Relaxed structures: HfTi2TaSi8

In HfTi2TaSi8, one Ti atom in 4 (site 2 of 2) was replaced by Mg, V or Pb. All runs used one cell of 24 atoms, in which the atoms and the lattice relaxed.

HfTi2TaSi8 (Pm), relaxed in r2SCAN (VASP):
{"group": "Pm", "cell": {"a": 7.128, "b": 3.598, "c": 7.177, "beta": 104.33}, "sites": [["Hf", "1b", 0.5508, 0.5, 0.2063], ["Si", "1a", 0.1271, 0, 0.4979], ["Si", "1a", 0.2668, 0, 0.1101], ["Si", "1a", 0.6232, 0, 0.5051], ["Si", "1a", 0.7885, 0, 0.1114], ["Si", "1b", 0.2224, 0.5, 0.883], ["Si", "1b", 0.3739, 0.5, 0.5078], ["Si", "1b", 0.7197, 0.5, 0.8845], ["Si", "1b", 0.8783, 0.5, 0.4998], ["Ta", "1a", 0.9475, 0, 0.7878], ["Ti", "1a", 0.4476, 0, 0.7921], ["Ti", "1b", 0.0543, 0.5, 0.2142]]}

HfTi2TaSi8 (Pm), relaxed in PBEsol (VASP):
{"group": "Pm", "cell": {"a": 7.084, "b": 3.591, "c": 7.118, "beta": 104.5}, "sites": [["Hf", "1b", 0.7955, 0.5, 0.4497], ["Si", "1a", 0.495, 0, 0.377], ["Si", "1a", 0.5029, 0, 0.873], ["Si", "1a", 0.8842, 0, 0.2103], ["Si", "1a", 0.8852, 0, 0.7321], ["Si", "1b", 0.119, 0.5, 0.282], ["Si", "1b", 0.1202, 0.5, 0.7774], ["Si", "1b", 0.4922, 0.5, 0.6263], ["Si", "1b", 0.5009, 0.5, 0.1216], ["Ta", "1a", 0.21, 0, 0.0519], ["Ti", "1a", 0.207, 0, 0.5523], ["Ti", "1b", 0.788, 0.5, 0.9464]]}

Mg substituting for Ti (site 2 of 2) in HfTi2TaSi8 (Pm), 1 in 4, relaxed in r2SCAN (VASP):
24
Lattice="0 -7.1943 0 7.2462 -3.5972 0.0339 -1.8172 3.5972 6.9646" pbc="T T T"
Ti 1.466 -5.398 0.393
Ti 1.466 -1.796 0.393
Si 3.382 -7.194 0.889
Si 3.38 -3.597 0.898
Si 6.029 -9.016 1.544
Si 6.029 -5.373 1.544
Si 0.304 -3.597 1.843
Si 0.334 0 1.841
Si 2.977 -5.386 2.613
Si 2.977 -1.808 2.613
Ti 4.896 -3.597 3.136
Mg 4.972 -7.194 3.167
Hf 0.477 -5.408 3.835
Hf 0.477 -1.786 3.835
Si 2.503 -3.597 4.353
Si 2.49 0 4.368
Si 5.13 -5.367 5.095
Si 5.13 -1.828 5.095
Si -0.635 -3.597 5.506
Si -0.591 0 5.537
Si 2.012 -5.394 6.125
Si 2.012 -1.8 6.125
Ta 3.958 -3.597 6.626
Ta 3.973 0 6.605

Mg substituting for Ti (site 2 of 2) in HfTi2TaSi8 (Pm), 1 in 4, relaxed in PBEsol (VASP):
24
Lattice="0 -7.1856 0 7.1261 -3.5928 0.0019 -1.8179 3.5928 6.9702" pbc="T T T"
Ti 1.42 -5.393 0.381
Ti 1.42 -1.793 0.381
Si 3.318 -7.186 0.871
Si 3.316 -3.593 0.881
Si 5.887 -9.004 1.515
Si 5.887 -5.368 1.515
Si 0.342 0 1.849
Si 0.33 -3.593 1.851
Si 2.921 -5.378 2.597
Si 2.921 -1.808 2.597
Ti 4.81 -3.593 3.116
Mg 4.909 -7.186 3.153
Hf 0.438 -5.402 3.826
Hf 0.438 -1.783 3.826
Si 2.443 -3.593 4.343
Si 2.43 0 4.356
Si 4.993 -5.361 5.057
Si 4.993 -1.825 5.057
Si -0.609 -3.593 5.519
Si -0.574 0 5.542
Si 1.944 -5.386 6.115
Si 1.944 -1.8 6.115
Ta 3.884 -3.593 6.614
Ta 3.896 0 6.59

V substituting for Ti (site 2 of 2) in HfTi2TaSi8 (Pm), 1 in 4, relaxed in r2SCAN (VASP):
24
Lattice="0 -7.1711 0 7.1518 -3.5855 0.035 -1.792 3.5855 6.8806" pbc="T T T"
Ti 1.443 -5.382 0.386
Ti 1.443 -1.789 0.386
Si 3.341 -7.171 0.9
Si 3.338 -3.586 0.9
Si 5.893 -8.944 1.582
Si 5.893 -5.398 1.582
Si 0.315 -3.586 1.848
Si 0.29 0 1.844
Si 2.974 -5.384 2.593
Si 2.974 -1.787 2.593
V 4.798 -7.171 3.078
Ti 4.877 -3.586 3.11
Hf 0.498 -5.377 3.799
Hf 0.498 -1.794 3.799
Si 2.511 -3.586 4.308
Si 2.522 0 4.301
Si 5.023 -5.401 4.953
Si 5.023 -1.77 4.953
Si -0.607 -3.586 5.427
Si -0.636 0 5.417
Si 2.007 -5.376 6.064
Si 2.007 -1.795 6.064
Ta 3.949 -3.586 6.552
Ta 3.946 0 6.551

V substituting for Ti (site 2 of 2) in HfTi2TaSi8 (Pm), 1 in 4, relaxed in PBEsol (VASP):
24
Lattice="0 -7.1645 0 7.0483 -3.5822 0.0093 -1.7908 3.5822 6.8776" pbc="T T T"
Ti 1.4 -5.378 0.375
Ti 1.4 -1.787 0.375
Si 3.281 -7.164 0.885
Si 3.279 -3.582 0.885
Si 5.782 -8.936 1.557
Si 5.782 -5.393 1.557
Si 0.314 0 1.85
Si 0.339 -3.582 1.851
Si 2.921 -5.378 2.576
Si 2.921 -1.786 2.576
V 4.733 -7.164 3.052
Ti 4.803 -3.582 3.088
Hf 0.462 -5.371 3.789
Hf 0.462 -1.793 3.789
Si 2.46 -3.582 4.292
Si 2.47 0 4.286
Si 4.909 -5.396 4.916
Si 4.909 -1.768 4.916
Si -0.588 -3.582 5.432
Si -0.617 0 5.42
Si 1.95 -5.371 6.05
Si 1.95 -1.793 6.05
Ta 3.886 -3.582 6.533
Ta 3.88 0 6.539

Pb substituting for Ti (site 2 of 2) in HfTi2TaSi8 (Pm), 1 in 4, relaxed in r2SCAN (VASP):
24
Lattice="0 -7.2424 0 7.4567 -3.6212 0.0688 -1.8367 3.6212 7.0449" pbc="T T T"
Ti 1.563 -5.427 0.415
Ti 1.563 -1.816 0.415
Si 3.412 -7.242 0.802
Si 3.516 -3.621 0.893
Si 6.314 -9.102 1.547
Si 6.314 -5.383 1.547
Si 0.377 -3.621 1.84
Si 0.4 0 1.851
Si 2.955 -5.299 2.631
Si 2.955 -1.943 2.631
Pb 4.938 -7.242 3.217
Ti 5.017 -3.621 3.191
Hf 0.501 -5.44 3.894
Hf 0.501 -1.802 3.894
Si 2.582 -3.621 4.44
Si 2.431 0 4.497
Si 5.403 -5.363 5.283
Si 5.403 -1.88 5.283
Si -0.574 -3.621 5.632
Si -0.499 0 5.661
Si 2.103 -5.432 6.203
Si 2.103 -1.811 6.203
Ta 4.068 -3.621 6.708
Ta 4.092 0 6.689

Pb substituting for Ti (site 2 of 2) in HfTi2TaSi8 (Pm), 1 in 4, relaxed in PBEsol (VASP):
24
Lattice="0 -7.244 0 7.2852 -3.622 0.0215 -1.8393 3.622 7.0581" pbc="T T T"
Ti 1.481 -5.424 0.396
Ti 1.481 -1.82 0.396
Si 3.321 -7.244 0.797
Si 3.422 -3.622 0.864
Si 6.107 -9.107 1.5
Si 6.107 -5.381 1.5
Si 0.403 -3.622 1.853
Si 0.392 0 1.864
Si 2.881 -5.308 2.605
Si 2.881 -1.936 2.605
Pb 4.888 -7.244 3.215
Ti 4.897 -3.622 3.161
Hf 0.442 -5.436 3.878
Hf 0.442 -1.808 3.878
Si 2.496 -3.622 4.425
Si 2.351 0 4.474
Si 5.215 -5.354 5.242
Si 5.215 -1.89 5.242
Si -0.536 -3.622 5.654
Si -0.469 0 5.662
Si 2.004 -5.429 6.19
Si 2.004 -1.815 6.19
Ta 3.948 -3.622 6.705
Ta 3.981 0 6.658
